Orthorhombic Nb6AlSi2C3 from first principles

This crystal was modelled from Nb2AlC (P63/mmc) by replacing 66.7% of the Al by Si in an ordered pattern.

How was it computed?
VASP relaxed the cell in r2SCAN, with PBE PAW potentials (C, Al, Si, Nb_sv), a 520 eV cutoff, Gaussian smearing of 0.1 eV. A copy was also relaxed with the machine-learned potential MACE-MPA-0 and MS0 (VASP).

Computing times, on virtual CPUs of a shared Intel Xeon server
Method | k-points | One run
r2SCAN (VASP) | 6×6×2 | not given
r2SCAN (GPAW) | 6×6×2 | 36 min on 8 CPUs
r2SCAN+rVV10 (VASP) | 6×6×2 | not given
MS0 (VASP) | 6×6×2 | not given
MACE-MPA-0 | n/a | under 1 s on 1 CPU
One run is the wall time to compute the 24-atom cell from scratch, at fixed geometry with those k-points, plus any analysis of its bands, orbitals and charges, which differs between methods.

The formation energy's elemental references include diamond-cubic C. MS0 is the first meta-GGA “made simple”. The density of states is a broadened average over interpolated bands, and can be 20% or more from the value at the Fermi level itself. A review of the runs doubts the density of states, as the average over energy may be far from the value at the Fermi level itself, and can even change the other way.

Where are the atoms?
data_Nb6AlSi2C3
_symmetry_space_group_name_H-M 'Cmcm'
_symmetry_Int_Tables_number 63
_cell_length_a 9.493
_cell_length_b 5.48
_cell_length_c 12.978
_cell_angle_alpha 90
_cell_angle_beta 90
_cell_angle_gamma 90
loop_
_atom_site_label
_atom_site_fract_x
_atom_site_fract_y
_atom_site_fract_z
C1 0.1664 0 0
C2 0 0.5 0
Si1 0.3348 0.1676 0.25
Al1 0 0.1617 0.25
Nb1 0.1697 0.3366 0.0948
Nb2 0 0.1724 0.592

What does the calculation predict?
Property | r2SCAN | MACE-MPA-0 | MS0
Formation energy (eV/atom) | −0.620 | −0.561 | −0.488
Volume per atom (Å³) | 14.06 | 14.19 | 13.99
Bulk modulus (GPa) | n/a | 171 | n/a
Density of states within 0.4 eV of E_F (states/eV per atom) | 0.38 | n/a | 0.37

It has no band gap in r2SCAN, and the states at the Fermi level are mainly Nb d.

What is known of its stability?
At 0 K, MACE-MPA-0 finds no imaginary vibration at the zone centre. Its r2SCAN energy of mixing from Nb2AlC and Nb2SiC in the P63/mmc structure is +19 meV/atom.